Orthorhombic Eu2Cu3P2As2 from first principles

The starting structure is that of Ba2Cu3P4 (Ibam), with Ba replaced by Eu, and the P on one of its sites replaced by As.

Method
VASP relaxed the atoms and the lattice in PBE+U, with PBE PAW potentials (P, Cu, As, Eu), a 520 eV cutoff, Gaussian smearing of 0.1 eV, U = 6 eV on Eu f and 5×5×5 k-points along the computed cell's own vectors. The spins are collinear and spin–orbit coupling is left out, so no moment has an orbital part. An atom's moment is the part within a sphere round it, so the atoms' moments needn't add up to the cell's. In a test, a search of spin orders like the one below ended with antiparallel spins for three in four known antiferromagnets, and with parallel ones for seven in eight ferromagnets.

Computing times, on virtual CPUs of a shared server
Method | k-points | Work | Runs | Total CPU time
PBE+U (VASP) | 5×5×5 | 1 cell of 18 atoms, relaxed | 8 | 42 h
A total includes any relaxation, mostly from another method's geometry, and further runs for band edges, spin states, other properties or references, whose cells and meshes can differ.

The PBE+U formation energy is against the pure elements, each relaxed by the same method, and has no fitted corrections. In a test on known compounds, such values lay typically 0.05 eV per atom from measured enthalpies, and over 0.18 in one case of ten. It doesn't show whether the crystal is stable against other compounds.

Structure
The crystal is orthorhombic, Ibam (No. 72), with a = 9.867 Å, b = 12.019 Å, c = 5.920 Å. These and the sites are of the conventional cell, and the computed one has 18 atoms.

Element | Site | Position | Spin moment in PBE+U (μB)
P | 8j | 0.1260, 0.1325, 0 | −0.03
Cu | 4b | 0, 1/2, 1/4 | −0.02
Cu | 8g | 0, 0.2458, 1/4 | −0.02
As | 8j | 0.3693, 0.1273, 0 | −0.02
Eu | 8j | 0.2713, 0.3839, 0 | 6.71

Results
Property | Method and value
Net spin moment of the 18-atom cell | PBE+U gives 27.81 μB
Formation energy | PBE+U gives −0.579 eV/atom
Volume | PBE+U gives 19.50 Å³ per atom

In PBE+U the state given has parallel spins, and no gap or one of under 0.1 eV. Its spins started with sizes of 7 μB on Eu. The crystal was first relaxed from a start with parallel spins, and two other patterns of signs were then tried at that geometry. The first state is the one given. The nearest other had antiparallel spins that cancel, and lay within 1 meV per atom of Eu of it, above or below. So small a difference leaves the true order open. The relaxation kept the symmetry of the atoms and their starting spins. Any distortions of under 0.02 Å were then averaged out.